Relaxed structures: ScZr2In3

In ScZr2In3, one Sc atom in 6 was replaced by Ti, Lu or Ta. All runs used one cell of 36 atoms, in which the atoms and the lattice relaxed.

ScZr2In3 (Cmmm), relaxed in r2SCAN:
{"group": "Cmmm", "cell": {"a": 4.447, "b": 13.374, "c": 4.433}, "sites": [["In", "2c", 0, 0.5, 0.5], ["In", "4j", 0, 0.1662, 0.5], ["Sc", "2a", 0, 0, 0], ["Zr", "4i", 0, 0.3331, 0]]}

ScZr2In3 (Cmmm), relaxed in PBEsol:
{"group": "Cmmm", "cell": {"a": 4.406, "b": 13.262, "c": 4.371}, "sites": [["In", "2c", 0, 0.5, 0.5], ["In", "4j", 0, 0.1664, 0.5], ["Sc", "2a", 0, 0, 0], ["Zr", "4i", 0, 0.3334, 0]]}

ScZr2In3 (Cmmm), relaxed in HSE06:
{"group": "Cmmm", "cell": {"a": 4.435, "b": 13.349, "c": 4.445}, "sites": [["In", "2c", 0, 0.5, 0.5], ["In", "4j", 0, 0.1663, 0.5], ["Sc", "2a", 0, 0, 0], ["Zr", "4i", 0, 0.3329, 0]]}

Ti substituting for Sc in ScZr2In3 (Cmmm), 1 in 6, spin-polarized, relaxed in r2SCAN:
{"group": "Cmmm", "cell": {"a": 13.271, "b": 13.332, "c": 8.884}, "sites": [["In", "4l", 0, 0.5, 0.2496], ["In", "8n", 0, 0.165, 0.2493], ["In", "8o", 0.1647, 0, 0.2489], ["In", "16r", 0.1672, 0.3329, 0.249], ["Sc", "2d", 0, 0, 0.5], ["Sc", "4g", 0.1675, 0.5, 0], ["Sc", "4h", 0.1676, 0.5, 0.5], ["Ti", "2a", 0, 0, 0], ["Zr", "4i", 0, 0.3328, 0], ["Zr", "4j", 0, 0.3327, 0.5], ["Zr", "8p", 0.1638, 0.1643, 0], ["Zr", "8q", 0.1664, 0.1665, 0.5]]}

Ti substituting for Sc in ScZr2In3 (Cmmm), 1 in 6, spin-polarized, relaxed in PBEsol:
{"group": "Cmmm", "cell": {"a": 13.156, "b": 13.207, "c": 8.747}, "sites": [["In", "4l", 0, 0.5, 0.2503], ["In", "8n", 0, 0.1642, 0.2485], ["In", "8o", 0.1645, 0, 0.2484], ["In", "16r", 0.1672, 0.3333, 0.2492], ["Sc", "2d", 0, 0, 0.5], ["Sc", "4g", 0.1667, 0.5, 0], ["Sc", "4h", 0.1677, 0.5, 0.5], ["Ti", "2a", 0, 0, 0], ["Zr", "4i", 0, 0.333, 0], ["Zr", "4j", 0, 0.3324, 0.5], ["Zr", "8p", 0.1643, 0.1643, 0], ["Zr", "8q", 0.1665, 0.1665, 0.5]]}

Ti substituting for Sc in ScZr2In3 (Cmmm), 1 in 6, spin-polarized, relaxed in HSE06:
{"group": "Cmmm", "cell": {"a": 13.242, "b": 13.302, "c": 8.905}, "sites": [["In", "4l", 0, 0.5, 0.2495], ["In", "8n", 0, 0.1657, 0.2495], ["In", "8o", 0.1649, 0, 0.249], ["In", "16r", 0.1671, 0.3325, 0.249], ["Sc", "2d", 0, 0, 0.5], ["Sc", "4g", 0.1678, 0.5, 0], ["Sc", "4h", 0.1676, 0.5, 0.5], ["Ti", "2a", 0, 0, 0], ["Zr", "4i", 0, 0.3327, 0], ["Zr", "4j", 0, 0.3328, 0.5], ["Zr", "8p", 0.1636, 0.1641, 0], ["Zr", "8q", 0.1661, 0.1663, 0.5]]}

Lu substituting for Sc in ScZr2In3 (Cmmm), 1 in 6, relaxed in r2SCAN:
{"group": "Cmmm", "cell": {"a": 13.379, "b": 13.405, "c": 8.87}, "sites": [["In", "4l", 0, 0.5, 0.2498], ["In", "8n", 0, 0.1677, 0.2515], ["In", "8o", 0.1682, 0, 0.2515], ["In", "16r", 0.1664, 0.334, 0.2504], ["Lu", "2a", 0, 0, 0], ["Sc", "2d", 0, 0, 0.5], ["Sc", "4g", 0.1665, 0.5, 0], ["Sc", "4h", 0.1661, 0.5, 0.5], ["Zr", "4i", 0, 0.3331, 0], ["Zr", "4j", 0, 0.3335, 0.5], ["Zr", "8p", 0.1678, 0.168, 0], ["Zr", "8q", 0.167, 0.1671, 0.5]]}

Lu substituting for Sc in ScZr2In3 (Cmmm), 1 in 6, relaxed in PBEsol:
{"group": "Cmmm", "cell": {"a": 13.254, "b": 13.294, "c": 8.745}, "sites": [["In", "4l", 0, 0.5, 0.2497], ["In", "8n", 0, 0.1679, 0.2516], ["In", "8o", 0.1683, 0, 0.2516], ["In", "16r", 0.1664, 0.3338, 0.2503], ["Lu", "2a", 0, 0, 0], ["Sc", "2d", 0, 0, 0.5], ["Sc", "4g", 0.1665, 0.5, 0], ["Sc", "4h", 0.1661, 0.5, 0.5], ["Zr", "4i", 0, 0.3334, 0], ["Zr", "4j", 0, 0.3339, 0.5], ["Zr", "8p", 0.1677, 0.1675, 0], ["Zr", "8q", 0.167, 0.1668, 0.5]]}

Lu substituting for Sc in ScZr2In3 (Cmmm), 1 in 6, relaxed in HSE06:
{"group": "Cmmm", "cell": {"a": 13.342, "b": 13.378, "c": 8.903}, "sites": [["In", "4l", 0, 0.5, 0.2498], ["In", "8n", 0, 0.168, 0.2518], ["In", "8o", 0.1685, 0, 0.2518], ["In", "16r", 0.1663, 0.3339, 0.2505], ["Lu", "2a", 0, 0, 0], ["Sc", "2d", 0, 0, 0.5], ["Sc", "4g", 0.1663, 0.5, 0], ["Sc", "4h", 0.1658, 0.5, 0.5], ["Zr", "4i", 0, 0.333, 0], ["Zr", "4j", 0, 0.3334, 0.5], ["Zr", "8p", 0.1682, 0.1685, 0], ["Zr", "8q", 0.1672, 0.1673, 0.5]]}

Ta substituting for Sc in ScZr2In3 (Cmmm), 1 in 6, relaxed in r2SCAN:
{"group": "Cmmm", "cell": {"a": 13.253, "b": 13.312, "c": 8.891}, "sites": [["In", "4l", 0, 0.5, 0.2498], ["In", "8n", 0, 0.1638, 0.2497], ["In", "8o", 0.1642, 0, 0.2494], ["In", "16r", 0.1676, 0.3332, 0.2487], ["Sc", "2d", 0, 0, 0.5], ["Sc", "4g", 0.167, 0.5, 0], ["Sc", "4h", 0.1679, 0.5, 0.5], ["Ta", "2a", 0, 0, 0], ["Zr", "4i", 0, 0.3324, 0], ["Zr", "4j", 0, 0.3318, 0.5], ["Zr", "8p", 0.1624, 0.1632, 0], ["Zr", "8q", 0.1666, 0.167, 0.5]]}

Ta substituting for Sc in ScZr2In3 (Cmmm), 1 in 6, relaxed in PBEsol:
{"group": "Cmmm", "cell": {"a": 13.136, "b": 13.204, "c": 8.761}, "sites": [["In", "4l", 0, 0.5, 0.25], ["In", "8n", 0, 0.1642, 0.2496], ["In", "8o", 0.1644, 0, 0.2493], ["In", "16r", 0.1675, 0.333, 0.2488], ["Sc", "2d", 0, 0, 0.5], ["Sc", "4g", 0.1667, 0.5, 0], ["Sc", "4h", 0.168, 0.5, 0.5], ["Ta", "2a", 0, 0, 0], ["Zr", "4i", 0, 0.3329, 0], ["Zr", "4j", 0, 0.3321, 0.5], ["Zr", "8p", 0.1629, 0.1632, 0], ["Zr", "8q", 0.1667, 0.1666, 0.5]]}

Ta substituting for Sc in ScZr2In3 (Cmmm), 1 in 6, relaxed in HSE06:
{"group": "Cmmm", "cell": {"a": 13.212, "b": 13.293, "c": 8.913}, "sites": [["In", "4l", 0, 0.5, 0.2497], ["In", "8n", 0, 0.1639, 0.2496], ["In", "8o", 0.1639, 0, 0.2491], ["In", "16r", 0.1677, 0.333, 0.2488], ["Sc", "2d", 0, 0, 0.5], ["Sc", "4g", 0.1672, 0.5, 0], ["Sc", "4h", 0.1684, 0.5, 0.5], ["Ta", "2a", 0, 0, 0], ["Zr", "4i", 0, 0.3321, 0], ["Zr", "4j", 0, 0.3315, 0.5], ["Zr", "8p", 0.1621, 0.1633, 0], ["Zr", "8q", 0.1663, 0.1671, 0.5]]}
